Relaxed structures: In4Al3P4As3

In In4Al3P4As3, one As atom in 9 (site 2 of 3) was replaced by Si, S or Se. All runs used one cell of 42 atoms, in which the atoms and the lattice relaxed.

Si substituting for As (site 2 of 3) in In4Al3P4As3 (Cm), 1 in 9, relaxed in r2SCAN:
42
Lattice="6.1387 3.5439 0 6.1389 -3.5443 -0.0001 2.0464 -1.1815 -23.5962" pbc="T T T"
Al 2.046 -1.182 -23.548
Al 6.139 -1.182 -23.546
Al 10.232 -1.181 -23.548
P 6.139 -3.545 -22.858
P 4.092 0 -22.86
P 8.185 0 -22.858
In 6.139 -3.545 -20.293
In 4.092 0 -20.297
In 8.186 0 -20.293
P 4.093 -2.362 -19.385
P 8.186 -2.364 -19.385
P 6.138 1.18 -19.385
Al 4.093 -2.356 -17.027
Al 8.191 -2.366 -17.027
Al 6.133 1.178 -17.027
As 10.232 -1.173 -16.25
As 8.178 2.358 -16.25
As 6.147 -1.186 -16.25
In 10.231 -1.257 -13.616
In 2.111 -1.143 -13.616
In 6.073 -1.144 -13.615
As 6.139 -3.544 -12.57
As 8.185 0 -12.57
Si 4.092 0 -12.5
Al 6.139 -3.545 -10.098
Al 4.093 0 -10.078
Al 8.185 0 -10.098
As 8.178 -2.359 -9.309
As 6.147 1.185 -9.309
As 10.232 1.172 -9.309
In 8.178 -2.359 -6.665
In 6.146 1.186 -6.665
In 10.231 1.173 -6.665
P 2.051 -1.178 -5.759
P 6.133 -1.178 -5.759
P 10.231 -1.188 -5.759
In 2.048 -1.181 -3.214
In 6.138 -1.181 -3.214
In 10.232 -1.183 -3.214
P 6.139 -3.545 -2.311
P 4.093 0 -2.307
P 8.185 0 -2.311

Si substituting for As (site 2 of 3) in In4Al3P4As3 (Cm), 1 in 9, relaxed in PBEsol:
42
Lattice="6.1199 3.5329 0 6.1202 -3.5335 -0.0001 2.0403 -1.178 -23.511" pbc="T T T"
Al 2.04 -1.178 -23.46
Al 6.121 -1.178 -23.457
Al 10.2 -1.178 -23.46
P 6.12 -3.534 -22.778
P 4.08 0 -22.782
P 8.161 0 -22.778
In 6.121 -3.534 -20.225
In 4.08 0 -20.23
In 8.161 0 -20.225
P 4.081 -2.354 -19.326
P 8.162 -2.357 -19.326
P 6.119 1.176 -19.326
Al 8.168 -2.36 -16.97
Al 4.081 -2.348 -16.97
Al 6.113 1.173 -16.97
As 6.129 -1.183 -16.193
As 10.201 -1.169 -16.193
As 8.152 2.35 -16.193
In 10.199 -1.256 -13.57
In 2.107 -1.138 -13.57
In 6.052 -1.139 -13.569
As 6.12 -3.534 -12.53
Si 4.08 0 -12.451
As 8.16 0 -12.53
Al 6.121 -3.534 -10.058
Al 8.16 -0.001 -10.058
Al 4.08 0 -10.032
As 8.153 -2.352 -9.265
As 6.128 1.181 -9.265
As 10.201 1.168 -9.265
In 8.152 -2.351 -6.632
In 6.128 1.182 -6.632
In 10.2 1.168 -6.632
P 2.046 -1.174 -5.733
P 6.114 -1.174 -5.733
P 10.2 -1.185 -5.733
In 2.042 -1.177 -3.2
In 6.119 -1.177 -3.2
In 10.2 -1.18 -3.2
P 6.121 -3.534 -2.305
P 4.081 0 -2.3
P 8.161 0 -2.305

S substituting for As (site 2 of 3) in In4Al3P4As3 (Cm), 1 in 9, relaxed in r2SCAN:
42
Lattice="6.1445 3.5422 -0.0007 6.1491 -3.5502 -0.0013 2.0536 -1.1856 -23.528" pbc="T T T"
Al 2.052 -1.184 -23.476
Al 6.148 -1.187 -23.479
Al 10.247 -1.19 -23.477
P 6.152 -3.551 -22.797
P 4.101 -0.004 -22.794
P 8.198 -0.007 -22.797
In 6.15 -3.551 -20.235
In 4.099 -0.004 -20.228
In 8.197 -0.006 -20.235
P 8.197 -2.369 -19.316
P 6.152 1.178 -19.315
P 10.247 1.17 -19.316
Al 8.189 -2.365 -16.971
Al 6.154 1.182 -16.971
Al 10.244 1.167 -16.972
As 2.065 -1.176 -16.193
As 6.134 -1.178 -16.189
As 10.247 -1.206 -16.194
In 6.164 -1.196 -13.562
In 10.247 -1.182 -13.568
In 8.189 2.354 -13.567
S 4.107 -0.008 -12.463
As 8.203 -0.006 -12.491
As 12.298 -0.015 -12.492
Al 4.102 -0.005 -10.092
Al 8.198 -0.006 -10.044
Al 12.295 -0.01 -10.044
As 4.103 -2.356 -9.321
As 8.212 -2.378 -9.326
As 6.139 1.17 -9.321
In 4.102 -2.357 -6.655
In 8.21 -2.377 -6.659
In 6.139 1.171 -6.655
P 6.16 -1.193 -5.764
P 10.25 -1.184 -5.765
P 8.192 2.353 -5.764
In 6.146 -1.185 -3.208
In 10.242 -1.186 -3.208
In 8.19 2.36 -3.208
P 6.148 -3.549 -2.31
P 4.096 -0.002 -2.313
P 8.194 -0.005 -2.31

S substituting for As (site 2 of 3) in In4Al3P4As3 (Cm), 1 in 9, relaxed in PBEsol:
42
Lattice="6.128 3.5311 -0.0005 6.1341 -3.5415 -0.0011 2.0478 -1.1823 -23.415" pbc="T T T"
Al 2.046 -1.18 -23.355
Al 6.132 -1.184 -23.359
Al 10.22 -1.189 -23.357
P 6.137 -3.542 -22.694
P 4.09 -0.005 -22.686
P 8.177 -0.009 -22.694
In 6.135 -3.541 -20.145
In 4.088 -0.004 -20.133
In 8.175 -0.007 -20.145
P 8.175 -2.363 -19.234
P 6.136 1.175 -19.234
P 10.22 1.164 -19.235
Al 8.166 -2.358 -16.892
Al 6.141 1.179 -16.892
Al 10.218 1.158 -16.893
As 2.064 -1.172 -16.117
As 6.117 -1.175 -16.114
As 10.222 -1.208 -16.118
In 6.148 -1.193 -13.5
In 10.22 -1.178 -13.505
In 8.165 2.346 -13.504
S 4.094 -0.007 -12.427
As 8.181 -0.007 -12.428
As 12.265 -0.016 -12.429
Al 4.09 -0.005 -10.053
Al 8.177 -0.007 -9.981
Al 12.263 -0.012 -9.982
As 8.194 -2.375 -9.272
As 4.093 -2.347 -9.27
As 6.12 1.164 -9.27
In 8.19 -2.372 -6.616
In 4.091 -2.348 -6.614
In 6.119 1.166 -6.615
P 6.144 -1.191 -5.733
P 10.223 -1.18 -5.733
P 8.168 2.343 -5.733
In 6.131 -1.184 -3.188
In 10.217 -1.184 -3.188
In 8.169 2.351 -3.187
P 6.134 -3.541 -2.3
P 4.087 -0.003 -2.305
P 8.174 -0.007 -2.3

Se substituting for As (site 2 of 3) in In4Al3P4As3 (Cm), 1 in 9, relaxed in r2SCAN:
42
Lattice="6.1562 3.546 -0.0008 6.1633 -3.5584 -0.0016 2.0592 -1.1888 -23.5751" pbc="T T T"
Al 2.058 -1.188 -23.521
Al 6.164 -1.192 -23.522
Al 10.271 -1.196 -23.522
P 6.169 -3.561 -22.848
P 4.112 -0.007 -22.845
P 8.218 -0.011 -22.848
In 6.167 -3.56 -20.287
In 4.11 -0.006 -20.284
In 8.217 -0.01 -20.287
P 8.22 -2.379 -19.374
P 6.166 1.175 -19.373
P 10.271 1.169 -19.374
Al 8.212 -2.374 -17.031
Al 6.169 1.179 -17.03
Al 10.269 1.164 -17.031
As 2.069 -1.184 -16.254
As 6.157 -1.188 -16.253
As 10.273 -1.208 -16.256
In 6.239 -1.235 -13.634
In 10.266 -1.111 -13.637
In 8.138 2.32 -13.637
Se 4.112 -0.008 -12.52
As 8.218 -0.007 -12.51
As 12.322 -0.017 -12.511
Al 6.164 -3.559 -10.052
Al 8.214 -0.008 -10.052
Al 4.108 -0.005 -10.018
As 4.112 -2.373 -9.312
As 8.219 -2.379 -9.314
As 6.161 1.176 -9.312
In 4.108 -2.368 -6.641
In 8.218 -2.378 -6.643
In 6.155 1.177 -6.641
P 6.166 -1.193 -5.758
P 10.27 -1.193 -5.758
P 8.211 2.357 -5.757
In 2.051 -1.185 -3.198
In 6.159 -1.189 -3.199
In 10.265 -1.192 -3.199
P 6.163 -3.558 -2.309
P 4.106 -0.004 -2.309
P 8.213 -0.008 -2.309

Se substituting for As (site 2 of 3) in In4Al3P4As3 (Cm), 1 in 9, relaxed in PBEsol:
42
Lattice="6.1387 3.5357 -0.0008 6.1462 -3.5487 -0.0019 2.054 -1.1863 -23.476" pbc="T T T"
Al 2.052 -1.185 -23.416
Al 6.147 -1.189 -23.418
Al 10.242 -1.194 -23.418
P 6.151 -3.552 -22.757
P 4.1 -0.008 -22.753
P 8.195 -0.012 -22.757
In 6.15 -3.551 -20.208
In 4.099 -0.007 -20.203
In 8.193 -0.011 -20.208
P 8.197 -2.373 -19.305
P 6.149 1.171 -19.304
P 10.242 1.165 -19.305
Al 8.187 -2.367 -16.963
Al 6.154 1.177 -16.962
Al 10.24 1.158 -16.963
As 2.065 -1.18 -16.19
As 6.139 -1.184 -16.189
As 10.245 -1.207 -16.192
In 6.22 -1.232 -13.579
In 10.237 -1.11 -13.583
In 8.116 2.313 -13.582
Se 4.102 -0.008 -12.477
As 8.196 -0.008 -12.457
As 12.287 -0.019 -12.458
Al 6.148 -3.55 -10
Al 4.098 -0.006 -9.976
Al 8.192 -0.01 -10
As 4.101 -2.367 -9.263
As 8.197 -2.373 -9.266
As 6.144 1.172 -9.263
In 4.097 -2.361 -6.606
In 8.196 -2.373 -6.607
In 6.137 1.172 -6.605
P 6.149 -1.191 -5.729
P 10.241 -1.19 -5.73
P 8.187 2.349 -5.729
In 6.142 -1.186 -3.183
In 10.236 -1.19 -3.183
In 8.185 2.354 -3.182
P 6.147 -3.549 -2.301
P 4.095 -0.005 -2.302
P 8.19 -0.009 -2.301
